Nb4B2TiSe (P-6m2)

This crystal was built from Nb4B2SnS (P-6m2) by replacing S by Se, then replacing Sn by Ti.

Method
VASP relaxed the cell in r2SCAN, with PBE PAW potentials (B, Ti_sv, Se, Nb_sv), a 520 eV cutoff, Gaussian smearing of 0.1 eV. That geometry also served for RPA@r2SCAN (VASP). A copy was also relaxed with PBEsol (GPAW) and the machine-learned potential MACE-MPA-0.

Computing times, on virtual CPUs of a shared AMD EPYC server
Method | k-points | One run
r2SCAN (VASP) | 12×12×3 | not given
r2SCAN (GPAW) | 12×12×3 | 1.9 min on 8 CPUs
PBEsol (GPAW) | 12×12×3 | 2.2 min on 2 CPUs
LAK (VASP) | 12×12×3 | not given
MS-PBEl (VASP) | 12×12×3 | not given
RPA@r2SCAN (VASP) | n/a | not given
MACE-MPA-0 | n/a | under 1 s on 1 CPU
One run is the wall time to compute the 8-atom cell from scratch, at fixed geometry with those k-points, plus any analysis of its bands, orbitals and charges, which differs between methods. The RPA's time for a cell covers about twenty starts of its program, on the primitive cell and several k-meshes, which count as one run.

The RPA's numerical error is about 5 meV per atom in a crystal with a clear gap and 15 in one without, or at times three times that, so it doesn't resolve smaller differences. The density of states is a broadened average over interpolated bands, and can be 20% or more from the value at the Fermi level itself.

Structure
The crystal is hexagonal, P-6m2 (No. 187), with a = 3.283 Å, c = 13.107 Å. Its sites are B 2h (1/3, 2/3, 0.2620); Se 1b (0, 0, 1/2); Nb 2i (2/3, 1/3, 0.3575), 2g (0, 0, 0.1678); Ti 1e (2/3, 1/3, 0).

Properties
Property | r2SCAN | PBEsol | RPA@r2SCAN | MACE-MPA-0
Formation energy (eV/atom) | −0.499 | −0.477 | −0.497 | −0.438
Volume per atom (Å³) | 15.29 | 14.84 | n/a | 15.20
Bulk modulus (GPa) | n/a | n/a | n/a | 148
Density of states at E_F (states/eV per atom) | 0.69 | 0.69 | n/a | n/a

It has no band gap in r2SCAN, and the states at the Fermi level are mainly Nb d and Ti d.

Stability
At 0 K, MACE-MPA-0 finds no imaginary vibration in a supercell of 32 atoms.